Relaxed structures: Ga7N3Sb4

In Ga7N3Sb4, every Ga atom was replaced by Al or In. Each began in the structure of Ga7N3Sb4, and the atoms and the lattice relaxed within its symmetry.

Ga7N3Sb4 (R3), relaxed in r2SCAN:
{"group": "R3", "cell": {"a": 10.042, "c": 9.41}, "sites": [["Ga", "3a", 0, 0, 0.0233], ["Ga", "9b", 0.0007, 0.2529, 0.3662], ["Ga", "9b", 0.0281, 0.8309, 0.6276], ["N", "9b", 0.1417, 0.4447, 0.2478], ["Sb", "3a", 0, 0, 0.2943], ["Sb", "9b", 0.0599, 0.808, 0.9025]]}

Al7N3Sb4 (R3), relaxed in PBEsol:
{"group": "R3", "cell": {"a": 9.799, "c": 9.31}, "sites": [["Al", "3a", 0, 0, 0.0225], ["Al", "9b", 0.0097, 0.2704, 0.3821], ["Al", "9b", 0.0243, 0.8318, 0.6155], ["N", "9b", 0.1416, 0.4465, 0.2503], ["Sb", "3a", 0, 0, 0.3032], ["Sb", "9b", 0.0692, 0.5944, 0.5602]]}

Al7N3Sb4 (R3), relaxed in HSE06:
{"group": "R3", "cell": {"a": 9.837, "c": 9.287}, "sites": [["Al", "3a", 0, 0, 0.022], ["Al", "9b", 0.0081, 0.2661, 0.3782], ["Al", "9b", 0.0255, 0.8331, 0.6182], ["N", "9b", 0.1421, 0.4464, 0.2498], ["Sb", "3a", 0, 0, 0.3008], ["Sb", "9b", 0.0681, 0.8074, 0.8961]]}

In7N3Sb4 (R3), relaxed in PBEsol:
{"group": "R3", "cell": {"a": 10.803, "c": 10.071}, "sites": [["In", "3a", 0, 0, 0.0272], ["In", "9b", 0.0262, 0.8264, 0.6256], ["In", "9b", 0.0796, 0.4101, 0.0332], ["N", "9b", 0.1391, 0.4429, 0.2472], ["Sb", "3a", 0, 0, 0.3023], ["Sb", "9b", 0.062, 0.8095, 0.9009]]}

In7N3Sb4 (R3), relaxed in HSE06:
{"group": "R3", "cell": {"a": 10.839, "c": 10.087}, "sites": [["In", "3a", 0, 0, 0.0257], ["In", "9b", 0.0272, 0.8275, 0.627], ["In", "9b", 0.0812, 0.4112, 0.032], ["N", "9b", 0.1398, 0.4428, 0.2472], ["Sb", "3a", 0, 0, 0.2997], ["Sb", "9b", 0.0604, 0.8089, 0.902]]}

Al7N3Sb4 (R3), held on the lattice of Ga7N3Sb4, relaxed in r2SCAN:
{"group": "R3", "cell": {"a": 10.042, "c": 9.411}, "sites": [["Al", "3a", 0, 0, 0.0194], ["Al", "9b", 0.0066, 0.2614, 0.3746], ["Al", "9b", 0.0273, 0.8349, 0.6214], ["N", "9b", 0.1434, 0.4469, 0.2498], ["Sb", "3a", 0, 0, 0.297], ["Sb", "9b", 0.0645, 0.8066, 0.8987]]}

Al7N3Sb4 (R3), held on the lattice of Ga7N3Sb4, relaxed in PBEsol:
{"group": "R3", "cell": {"a": 9.992, "c": 9.381}, "sites": [["Al", "3a", 0, 0, 0.0209], ["Al", "9b", 0.009, 0.2667, 0.3787], ["Al", "9b", 0.0253, 0.8336, 0.6176], ["N", "9b", 0.1422, 0.4467, 0.25], ["Sb", "3a", 0, 0, 0.3016], ["Sb", "9b", 0.0684, 0.807, 0.8962]]}

Al7N3Sb4 (R3), held on the lattice of Ga7N3Sb4, relaxed in HSE06:
{"group": "R3", "cell": {"a": 10.028, "c": 9.392}, "sites": [["Al", "3a", 0, 0, 0.0205], ["Al", "9b", 0.0073, 0.2628, 0.3753], ["Al", "9b", 0.0265, 0.8346, 0.6203], ["N", "9b", 0.1429, 0.4469, 0.2496], ["Sb", "3a", 0, 0, 0.2988], ["Sb", "9b", 0.0648, 0.8066, 0.8983]]}
